Relaxed structures: Sn2Ge3Si3

The amount of Ga in Sn2Ge3Si3 was varied, by putting it in place of one Sn atom (next to 2 Ge and 2 Si) in cells of 32 and 16 atoms. In each cell the atoms and the lattice relaxed.

Sn2Ge3Si3 (Cm), relaxed in PBEsol (GPAW):
{"group": "Cm", "cell": {"a": 15.216, "b": 4.08, "c": 7.089, "beta": 117.56}, "sites": [["Ge", "2a", 0.0262, 0, 0.6878], ["Ge", "2a", 0.211, 0, 0.8595], ["Ge", "2a", 0.4645, 0, 0.7901], ["Si", "2a", 0.2286, 0.5, 0.4129], ["Si", "2a", 0.2822, 0, 0.6154], ["Si", "2a", 0.47, 0.5, 0.3128], ["Sn", "2a", 0.0374, 0.5, 0.2077], ["Sn", "2a", 0.2802, 0.5, 0.1139]]}

Sn2Ge3Si3 (Cm), relaxed in rSCAN (GPAW):
{"group": "Cm", "cell": {"a": 15.246, "b": 4.083, "c": 7.093, "beta": 117.5}, "sites": [["Ge", "2a", 0.0269, 0, 0.6885], ["Ge", "2a", 0.2115, 0, 0.8601], ["Ge", "2a", 0.4645, 0, 0.7895], ["Si", "2a", 0.2279, 0.5, 0.4119], ["Si", "2a", 0.2822, 0, 0.6149], ["Si", "2a", 0.47, 0.5, 0.3136], ["Sn", "2a", 0.0367, 0.5, 0.2076], ["Sn", "2a", 0.2803, 0.5, 0.1139]]}

Ga substituting for Sn (next to 2 Ge and 2 Si) in Sn2Ge3Si3 (Cm), 12.5% Ga, relaxed in PBEsol (GPAW):
32
Lattice="0 -8.0508 0 3.3108 4.0254 -6.2716 11.95 -4.0254 6.2294" pbc="T T T"
Si 2.658 -4.025 -3.854
Si 2.551 0 -3.916
Ge 6.211 -2.143 -3.53
Ge 6.211 2.143 -3.53
Ga 4.796 -4.025 -2.756
Sn 4.861 0 -2.824
Ge 8.391 -6.029 -2.34
Ge 8.391 -2.021 -2.34
Ge 1.012 -6.03 -0.858
Ge 8.637 -4.025 -0.887
Ge 1.012 -2.021 -0.858
Ge 8.613 0 -0.907
Si 4.303 -4.025 -0.373
Si 11.941 -6.042 -0.305
Si 11.941 -2.009 -0.305
Si 4.283 0 -0.311
Si 10.767 -8.051 0.273
Si 3.165 -6.026 0.321
Si 10.789 -4.025 0.287
Si 3.165 -2.025 0.321
Sn 6.608 -8.051 0.802
Sn 14.267 -6.069 0.81
Sn 6.6 -4.025 0.788
Sn 14.267 -1.982 0.81
Si 6.845 -6.033 2.327
Si 6.845 -2.018 2.327
Ge 10.613 -8.051 2.695
Ge 10.608 -4.025 2.707
Sn 9.141 -10.06 3.444
Sn 9.141 -6.041 3.444
Ge 12.779 -8.051 3.915
Ge 12.762 -4.025 3.946

Ga substituting for Sn (next to 2 Ge and 2 Si) in Sn2Ge3Si3 (Cm), 25% Ga, relaxed in PBEsol (GPAW):
16
Lattice="-4.3255 -1.9919 -6.2304 -7.6219 1.99 0.0086 0.0056 7.9813 -0.0083" pbc="T T T"
Si -8.793 2.008 -5.911
Si -8.789 5.977 -5.912
Sn -5.325 -0.026 -5.397
Sn -5.34 4.021 -5.414
Si -5.083 2.005 -3.888
Si -4.975 5.984 -3.833
Ge -9.035 1.86 -3.491
Ge -9.02 6.11 -3.492
Sn -2.778 2.001 -2.793
Ga -2.84 5.985 -2.733
Ge -6.861 1.982 -2.297
Ge -6.833 5.988 -2.327
Ge -6.62 3.994 -0.868
Ge -6.608 7.972 -0.856
Si -3.326 1.989 -0.277
Si -3.308 5.985 -0.349

Ga substituting for Sn (next to 2 Ge and 2 Si) in Sn2Ge3Si3 (Cm), 25% Ga, relaxed in rSCAN (GPAW):
16
Lattice="-4.3275 -1.9951 -6.231 -7.6308 1.9967 0.0113 0.0032 7.9986 -0.008" pbc="T T T"
Si -8.799 2.013 -5.913
Si -8.798 5.994 -5.913
Sn -5.319 -0.025 -5.392
Sn -5.339 4.03 -5.411
Si -5.096 2.01 -3.886
Si -4.985 5.998 -3.829
Ge -9.05 1.874 -3.49
Ge -9.032 6.119 -3.49
Sn -2.79 2.007 -2.789
Ga -2.843 5.999 -2.739
Ge -6.873 1.988 -2.298
Ge -6.842 6.004 -2.324
Ge -6.626 4.003 -0.872
Ge -6.617 7.993 -0.858
Si -3.324 1.995 -0.269
Si -3.308 6 -0.349
